Relaxed structures: CdGa2S4

In CdGa2S4, every S atom was replaced by Se or Te. Each began in the structure of CdGa2S4, and the atoms and the lattice relaxed within its symmetry.

CdGa2Se4 (I-4), relaxed in LDA (GPAW):
{"group": "I-4", "cell": {"a": 5.637, "c": 10.733}, "sites": [["Cd", "2a", 0, 0, 0], ["Ga", "2b", 0, 0, 0.5], ["Ga", "2d", 0, 0.5, 0.75], ["Se", "8g", 0.2206, 0.7501, 0.3594]]}

CdGa2Te4 (I-4), relaxed in LDA (GPAW):
{"group": "I-4", "cell": {"a": 6.008, "c": 11.687}, "sites": [["Cd", "2a", 0, 0, 0], ["Ga", "2b", 0, 0, 0.5], ["Ga", "2d", 0, 0.5, 0.75], ["Te", "8g", 0.2195, 0.7433, 0.3601]]}

CdGa2Se4 (I-4), held on the lattice of CdGa2S4, relaxed in LDA (GPAW):
{"group": "I-4", "cell": {"a": 5.433, "c": 10.183}, "sites": [["Cd", "2a", 0, 0, 0], ["Ga", "2b", 0, 0, 0.5], ["Ga", "2d", 0, 0.5, 0.75], ["Se", "8g", 0.2085, 0.7365, 0.3536]]}
